Trigonal TaNb2WCo8 from first principles

The starting structure is that of TaCo2 (Fd-3m), with 1/2 of the Ta replaced by Nb and 1/4 of the Ta replaced by W in one ordered arrangement.

PBE: plane-wave DFT (VASP), gave the structure
LAK: meta-GGA DFT (VASP), at the PBE geometry

Computing times, on virtual CPUs of a shared server
Method | k-points | Work | Runs | Total CPU time
PBE (VASP) | 8×8×8 | 3 cells of 12 atoms, relaxed | 12 | 10 h
LAK (VASP) | 8×8×8 | 2 cells of 12 atoms, fixed geometry | 9 | 4.6 h
This crystal was computed as one of a series. A total includes any relaxation, mostly from another method's geometry, and further runs for band edges, spin states, other properties or references, whose cells and meshes can differ.

The density of states is a broadened average over interpolated bands, and can be 20% or more from the value at the Fermi level itself. The spins were started parallel. The k-mesh alone can make changes of about 3% in the density of states, so its trend here is hardly resolved.

data_TaNb2WCo8
_symmetry_space_group_name_H-M 'R3m'
_symmetry_Int_Tables_number 160
_cell_length_a 4.733
_cell_length_b 4.733
_cell_length_c 23.212
_cell_angle_alpha 90
_cell_angle_beta 90
_cell_angle_gamma 120
loop_
_atom_site_label
_atom_site_fract_x
_atom_site_fract_y
_atom_site_fract_z
Co1 0 0 0.313
Co2 0.333 0.1665 0.2298
Co3 0 0 0.813
Co4 0.0004 0.5002 0.0625
Nb1 0 0 0.1206
Nb2 0 0 0.501
Ta1 0 0 0.6282
W1 0 0 0.9972

Method | Formation energy (eV/atom) | Spin moment per atom (μB) | Volume per atom (Å³) | Density of states within 0.4 eV of E_F (states/eV per atom)
PBE | −0.127 | 0.21 | 12.51 | 1.57
LAK | n/a | 1.32 | n/a | 0.88

It has no band gap in PBE, and the states at the Fermi level are mainly Co d. Local-orbital PBE in the program CP2K has no result, as it didn't converge within the allowed steps.